Li2HgSiS3Te (Cm)

Li2HgSiS3Te was built from Ag2HgSiS3Te (Cm) by replacing Ag by Li.

Method
HSE06: hybrid DFT (our DFT code), gave the structure
r2SCAN: meta-GGA DFT (our DFT code), relaxed for itself
MACE-MPA-0: machine-learned potential, relaxed for itself

Computing times, on virtual CPUs of a shared AMD EPYC server
Method | k-points | One run
HSE06 (our DFT code) | 5×5×4 | 97 s on 2 CPUs
r2SCAN (our DFT code) | 5×5×4 | 68 s on 1 CPU
r2SCAN+D3(BJ)-ATM (our DFT code) | 5×5×4 | 39 s on 1 CPU
mBEEF (VASP) | 5×5×4 | not given
DD-RSH-CAM (VASP) | 3×3×2 | not given
MACE-MPA-0 | n/a | under 1 s on 1 CPU
One run is the wall time to compute the 8-atom cell from scratch, at fixed geometry with those k-points, plus any analysis of its bands, orbitals and charges, which differs between methods. One run of DD-RSH-CAM (VASP) leaves out the run for its permittivity.

Spin-orbit coupling is left out of the properties listed below, though the crystal holds Hg and Te. The formation energy's elemental references include the S8 molecule.

Structure
The crystal is monoclinic, Cm (No. 8), with a = 8.128 Å, b = 7.937 Å, c = 6.869 Å, β = 124.5°. Its sites are Si 2a (0.958, 0, 0.456); S 2a (0.871, 0, 0.697), 4b (0.361, 0.285, 0.232); Li 4b (0.005, 0.218, 0.004); Te 2a (0.330, 0, 0.746); Hg 2a (0.493, 0, 0.490). Li has 3 S at 2.42 to 2.46 and 1 Te at 2.70 Å; Si has 3 S at 2.13 and 1 Te at 2.51 Å; Hg has 3 S at 2.55 to 2.69 and 1 Te at 2.74 Å.

Stability
At 0 K, HSE06 finds no imaginary vibration at the zone centre.

Properties
Property | Method and value
Band gap (eV) | HSE06 gives 2.03, r2SCAN gives 1.43
Formation energy (eV/atom) | HSE06 gives −0.846, r2SCAN gives −0.873, MACE-MPA-0 gives −0.723
Volume per atom (Å³) | HSE06 gives 22.81, r2SCAN gives 22.89, MACE-MPA-0 gives 23.54
Bulk modulus (GPa) | MACE-MPA-0 gives 31
Harmonic-mean electron mass (m_e) | r2SCAN gives 0.232
Harmonic-mean hole mass (m_e) | r2SCAN gives 1.02

In HSE06 the gap is indirect. mBEEF in the program VASP disagrees on the harmonic-mean hole mass, giving 1.32 m_e. Local-orbital rev-vdW-DF2 in the program CP2K disagrees on the band gap, giving 0.92 eV.